Relaxed structures: KRbLaYTe4

Biaxial strain was applied to KRbLaYTe4 in the (001) plane. Positive strain is tensile. Indices refer to the conventional cell of the ordered crystal (P2/m). The atoms and the rest of the lattice relaxed, so that the only stress is the imposed one.

KRbLaYTe4 (P2/m), relaxed in HSE06 (our DFT code):
{"group": "P2/m", "cell": {"a": 7.986, "b": 4.611, "c": 8.803, "beta": 107.63}, "sites": [["K", "1a", 0, 0, 0], ["La", "1f", 0, 0.5, 0.5], ["Rb", "1e", 0.5, 0.5, 0], ["Te", "2m", 0.2454, 0, 0.708], ["Te", "2n", 0.2734, 0.5, 0.2948], ["Y", "1g", 0.5, 0, 0.5]]}

KRbLaYTe4 (P2/m), relaxed in SOGGA (VASP):
{"group": "P2/m", "cell": {"a": 7.838, "b": 4.526, "c": 8.669, "beta": 107.56}, "sites": [["K", "1a", 0, 0, 0], ["La", "1f", 0, 0.5, 0.5], ["Rb", "1e", 0.5, 0.5, 0], ["Te", "2m", 0.2459, 0, 0.7098], ["Te", "2n", 0.2728, 0.5, 0.2929], ["Y", "1g", 0.5, 0, 0.5]]}

KRbLaYTe4 (P2/m), relaxed in r2SCAN+SOC (our DFT code):
{"group": "P2/m", "cell": {"a": 8.009, "b": 4.623, "c": 8.781, "beta": 107.71}, "sites": [["K", "1a", 0, 0, 0], ["La", "1f", 0, 0.5, 0.5], ["Rb", "1e", 0.5, 0.5, 0], ["Te", "2m", 0.2455, 0, 0.7091], ["Te", "2n", 0.2727, 0.5, 0.2935], ["Y", "1g", 0.5, 0, 0.5]]}

KRbLaYTe4 (P2/m), -1.6% biaxial strain in the (001) plane, relaxed in HSE06 (our DFT code):
{"group": "P2/m", "cell": {"a": 7.858, "b": 4.537, "c": 8.888, "beta": 107.15}, "sites": [["K", "1a", 0, 0, 0], ["La", "1f", 0, 0.5, 0.5], ["Rb", "1e", 0.5, 0.5, 0], ["Te", "2m", 0.2459, 0, 0.7097], ["Te", "2n", 0.2731, 0.5, 0.2935], ["Y", "1g", 0.5, 0, 0.5]]}

KRbLaYTe4 (P2/m), -1.6% biaxial strain in the (001) plane, relaxed in PBEsol (our DFT code):
{"group": "P2/m", "cell": {"a": 7.752, "b": 4.476, "c": 8.771, "beta": 107.13}, "sites": [["K", "1a", 0, 0, 0], ["La", "1f", 0, 0.5, 0.5], ["Rb", "1e", 0.5, 0.5, 0], ["Te", "2m", 0.2465, 0, 0.7114], ["Te", "2n", 0.2725, 0.5, 0.2918], ["Y", "1g", 0.5, 0, 0.5]]}

KRbLaYTe4 (P2/m), -1.6% biaxial strain in the (001) plane, relaxed in r2SCAN (our DFT code):
{"group": "P2/m", "cell": {"a": 7.881, "b": 4.549, "c": 8.869, "beta": 107.22}, "sites": [["K", "1a", 0, 0, 0], ["La", "1f", 0, 0.5, 0.5], ["Rb", "1e", 0.5, 0.5, 0], ["Te", "2m", 0.246, 0, 0.7107], ["Te", "2n", 0.2724, 0.5, 0.2924], ["Y", "1g", 0.5, 0, 0.5]]}

KRbLaYTe4 (P2/m), -1.6% biaxial strain in the (001) plane, relaxed in SOGGA (VASP):
{"group": "P2/m", "cell": {"a": 7.713, "b": 4.454, "c": 8.763, "beta": 107.06}, "sites": [["K", "1a", 0, 0, 0], ["La", "1f", 0, 0.5, 0.5], ["Rb", "1e", 0.5, 0.5, 0], ["Te", "2m", 0.2465, 0, 0.7116], ["Te", "2n", 0.2724, 0.5, 0.2916], ["Y", "1g", 0.5, 0, 0.5]]}

KRbLaYTe4 (P2/m), -1.6% biaxial strain in the (001) plane, relaxed in r2SCAN+SOC (our DFT code):
{"group": "P2/m", "cell": {"a": 7.88, "b": 4.549, "c": 8.869, "beta": 107.22}, "sites": [["K", "1a", 0, 0, 0], ["La", "1f", 0, 0.5, 0.5], ["Rb", "1e", 0.5, 0.5, 0], ["Te", "2m", 0.246, 0, 0.7107], ["Te", "2n", 0.2724, 0.5, 0.2924], ["Y", "1g", 0.5, 0, 0.5]]}

KRbLaYTe4 (P2/m), -0.8% biaxial strain in the (001) plane, relaxed in HSE06 (our DFT code):
{"group": "P2/m", "cell": {"a": 7.922, "b": 4.574, "c": 8.846, "beta": 107.39}, "sites": [["K", "1a", 0, 0, 0], ["La", "1f", 0, 0.5, 0.5], ["Rb", "1e", 0.5, 0.5, 0], ["Te", "2m", 0.2457, 0, 0.7089], ["Te", "2n", 0.2732, 0.5, 0.2942], ["Y", "1g", 0.5, 0, 0.5]]}

KRbLaYTe4 (P2/m), -0.8% biaxial strain in the (001) plane, relaxed in PBEsol (our DFT code):
{"group": "P2/m", "cell": {"a": 7.815, "b": 4.512, "c": 8.725, "beta": 107.38}, "sites": [["K", "1a", 0, 0, 0], ["La", "1f", 0, 0.5, 0.5], ["Rb", "1e", 0.5, 0.5, 0], ["Te", "2m", 0.2462, 0, 0.7105], ["Te", "2n", 0.2727, 0.5, 0.2924], ["Y", "1g", 0.5, 0, 0.5]]}

KRbLaYTe4 (P2/m), -0.8% biaxial strain in the (001) plane, relaxed in r2SCAN (our DFT code):
{"group": "P2/m", "cell": {"a": 7.945, "b": 4.586, "c": 8.825, "beta": 107.47}, "sites": [["K", "1a", 0, 0, 0], ["La", "1f", 0, 0.5, 0.5], ["Rb", "1e", 0.5, 0.5, 0], ["Te", "2m", 0.2457, 0, 0.7099], ["Te", "2n", 0.2725, 0.5, 0.293], ["Y", "1g", 0.5, 0, 0.5]]}

KRbLaYTe4 (P2/m), -0.8% biaxial strain in the (001) plane, relaxed in SOGGA (VASP):
{"group": "P2/m", "cell": {"a": 7.776, "b": 4.49, "c": 8.716, "beta": 107.31}, "sites": [["K", "1a", 0, 0, 0], ["La", "1f", 0, 0.5, 0.5], ["Rb", "1e", 0.5, 0.5, 0], ["Te", "2m", 0.2462, 0, 0.7107], ["Te", "2n", 0.2726, 0.5, 0.2922], ["Y", "1g", 0.5, 0, 0.5]]}

KRbLaYTe4 (P2/m), -0.8% biaxial strain in the (001) plane, relaxed in r2SCAN+SOC (our DFT code):
{"group": "P2/m", "cell": {"a": 7.944, "b": 4.586, "c": 8.825, "beta": 107.47}, "sites": [["K", "1a", 0, 0, 0], ["La", "1f", 0, 0.5, 0.5], ["Rb", "1e", 0.5, 0.5, 0], ["Te", "2m", 0.2458, 0, 0.7099], ["Te", "2n", 0.2725, 0.5, 0.2929], ["Y", "1g", 0.5, 0, 0.5]]}

KRbLaYTe4 (P2/m), +0.8% biaxial strain in the (001) plane, relaxed in HSE06 (our DFT code):
{"group": "P2/m", "cell": {"a": 8.05, "b": 4.647, "c": 8.761, "beta": 107.88}, "sites": [["K", "1a", 0, 0, 0], ["La", "1f", 0, 0.5, 0.5], ["Rb", "1e", 0.5, 0.5, 0], ["Te", "2m", 0.2451, 0, 0.7071], ["Te", "2n", 0.2736, 0.5, 0.2955], ["Y", "1g", 0.5, 0, 0.5]]}

KRbLaYTe4 (P2/m), +0.8% biaxial strain in the (001) plane, relaxed in PBEsol (our DFT code):
{"group": "P2/m", "cell": {"a": 7.941, "b": 4.585, "c": 8.632, "beta": 107.88}, "sites": [["K", "1a", 0, 0, 0], ["La", "1f", 0, 0.5, 0.5], ["Rb", "1e", 0.5, 0.5, 0], ["Te", "2m", 0.2457, 0, 0.7087], ["Te", "2n", 0.273, 0.5, 0.2937], ["Y", "1g", 0.5, 0, 0.5]]}

KRbLaYTe4 (P2/m), +0.8% biaxial strain in the (001) plane, relaxed in r2SCAN (our DFT code):
{"group": "P2/m", "cell": {"a": 8.073, "b": 4.66, "c": 8.736, "beta": 107.96}, "sites": [["K", "1a", 0, 0, 0], ["La", "1f", 0, 0.5, 0.5], ["Rb", "1e", 0.5, 0.5, 0], ["Te", "2m", 0.2452, 0, 0.7082], ["Te", "2n", 0.2728, 0.5, 0.2941], ["Y", "1g", 0.5, 0, 0.5]]}

KRbLaYTe4 (P2/m), +0.8% biaxial strain in the (001) plane, relaxed in SOGGA (VASP):
{"group": "P2/m", "cell": {"a": 7.901, "b": 4.563, "c": 8.622, "beta": 107.81}, "sites": [["K", "1a", 0, 0, 0], ["La", "1f", 0, 0.5, 0.5], ["Rb", "1e", 0.5, 0.5, 0], ["Te", "2m", 0.2456, 0, 0.7089], ["Te", "2n", 0.2729, 0.5, 0.2936], ["Y", "1g", 0.5, 0, 0.5]]}

KRbLaYTe4 (P2/m), +0.8% biaxial strain in the (001) plane, relaxed in r2SCAN+SOC (our DFT code):
{"group": "P2/m", "cell": {"a": 8.073, "b": 4.66, "c": 8.736, "beta": 107.96}, "sites": [["K", "1a", 0, 0, 0], ["La", "1f", 0, 0.5, 0.5], ["Rb", "1e", 0.5, 0.5, 0], ["Te", "2m", 0.2453, 0, 0.7083], ["Te", "2n", 0.2728, 0.5, 0.2941], ["Y", "1g", 0.5, 0, 0.5]]}

KRbLaYTe4 (P2/m), +1.6% biaxial strain in the (001) plane, relaxed in HSE06 (our DFT code):
{"group": "P2/m", "cell": {"a": 8.114, "b": 4.684, "c": 8.718, "beta": 108.12}, "sites": [["K", "1a", 0, 0, 0], ["La", "1f", 0, 0.5, 0.5], ["Rb", "1e", 0.5, 0.5, 0], ["Te", "2m", 0.2448, 0, 0.7062], ["Te", "2n", 0.2737, 0.5, 0.2961], ["Y", "1g", 0.5, 0, 0.5]]}

KRbLaYTe4 (P2/m), +1.6% biaxial strain in the (001) plane, relaxed in PBEsol (our DFT code):
{"group": "P2/m", "cell": {"a": 8.004, "b": 4.621, "c": 8.585, "beta": 108.14}, "sites": [["K", "1a", 0, 0, 0], ["La", "1f", 0, 0.5, 0.5], ["Rb", "1e", 0.5, 0.5, 0], ["Te", "2m", 0.2453, 0, 0.7077], ["Te", "2n", 0.2731, 0.5, 0.2944], ["Y", "1g", 0.5, 0, 0.5]]}

KRbLaYTe4 (P2/m), +1.6% biaxial strain in the (001) plane, relaxed in r2SCAN (our DFT code):
{"group": "P2/m", "cell": {"a": 8.137, "b": 4.697, "c": 8.692, "beta": 108.22}, "sites": [["K", "1a", 0, 0, 0], ["La", "1f", 0, 0.5, 0.5], ["Rb", "1e", 0.5, 0.5, 0], ["Te", "2m", 0.245, 0, 0.7074], ["Te", "2n", 0.2729, 0.5, 0.2947], ["Y", "1g", 0.5, 0, 0.5]]}

KRbLaYTe4 (P2/m), +1.6% biaxial strain in the (001) plane, relaxed in SOGGA (VASP):
{"group": "P2/m", "cell": {"a": 7.964, "b": 4.599, "c": 8.574, "beta": 108.07}, "sites": [["K", "1a", 0, 0, 0], ["La", "1f", 0, 0.5, 0.5], ["Rb", "1e", 0.5, 0.5, 0], ["Te", "2m", 0.2453, 0, 0.7079], ["Te", "2n", 0.2731, 0.5, 0.2943], ["Y", "1g", 0.5, 0, 0.5]]}

KRbLaYTe4 (P2/m), +1.6% biaxial strain in the (001) plane, relaxed in r2SCAN+SOC (our DFT code):
{"group": "P2/m", "cell": {"a": 8.137, "b": 4.697, "c": 8.692, "beta": 108.21}, "sites": [["K", "1a", 0, 0, 0], ["La", "1f", 0, 0.5, 0.5], ["Rb", "1e", 0.5, 0.5, 0], ["Te", "2m", 0.245, 0, 0.7074], ["Te", "2n", 0.2729, 0.5, 0.2946], ["Y", "1g", 0.5, 0, 0.5]]}

KRbLaYTe4 (P2/m), +1.6% biaxial strain in the (001) plane, other dimensions held, relaxed in HSE06 (our DFT code):
{"group": "P2/m", "cell": {"a": 8.114, "b": 4.684, "c": 8.816, "beta": 107.9}, "sites": [["K", "1a", 0, 0, 0], ["La", "1f", 0, 0.5, 0.5], ["Rb", "1e", 0.5, 0.5, 0], ["Te", "2m", 0.2445, 0, 0.7049], ["Te", "2n", 0.2744, 0.5, 0.2975], ["Y", "1g", 0.5, 0, 0.5]]}

KRbLaYTe4 (P2/m), +1.6% biaxial strain in the (001) plane, other dimensions held, relaxed in PBEsol (our DFT code):
{"group": "P2/m", "cell": {"a": 8.004, "b": 4.621, "c": 8.691, "beta": 107.89}, "sites": [["K", "1a", 0, 0, 0], ["La", "1f", 0, 0.5, 0.5], ["Rb", "1e", 0.5, 0.5, 0], ["Te", "2m", 0.245, 0, 0.7064], ["Te", "2n", 0.2739, 0.5, 0.296], ["Y", "1g", 0.5, 0, 0.5]]}

KRbLaYTe4 (P2/m), +1.6% biaxial strain in the (001) plane, other dimensions held, relaxed in r2SCAN (our DFT code):
{"group": "P2/m", "cell": {"a": 8.137, "b": 4.697, "c": 8.794, "beta": 107.98}, "sites": [["K", "1a", 0, 0, 0], ["La", "1f", 0, 0.5, 0.5], ["Rb", "1e", 0.5, 0.5, 0], ["Te", "2m", 0.2446, 0, 0.7061], ["Te", "2n", 0.2736, 0.5, 0.2962], ["Y", "1g", 0.5, 0, 0.5]]}

KRbLaYTe4 (P2/m), +1.6% biaxial strain in the (001) plane, other dimensions held, relaxed in SOGGA (VASP):
{"group": "P2/m", "cell": {"a": 7.964, "b": 4.599, "c": 8.682, "beta": 107.82}, "sites": [["K", "1a", 0, 0, 0], ["La", "1f", 0, 0.5, 0.5], ["Rb", "1e", 0.5, 0.5, 0], ["Te", "2m", 0.245, 0, 0.7066], ["Te", "2n", 0.2738, 0.5, 0.2958], ["Y", "1g", 0.5, 0, 0.5]]}

KRbLaYTe4 (P2/m), +1.6% biaxial strain in the (001) plane, other dimensions held, relaxed in r2SCAN+SOC (our DFT code):
{"group": "P2/m", "cell": {"a": 8.137, "b": 4.697, "c": 8.794, "beta": 107.98}, "sites": [["K", "1a", 0, 0, 0], ["La", "1f", 0, 0.5, 0.5], ["Rb", "1e", 0.5, 0.5, 0], ["Te", "2m", 0.2447, 0, 0.7062], ["Te", "2n", 0.2736, 0.5, 0.2961], ["Y", "1g", 0.5, 0, 0.5]]}
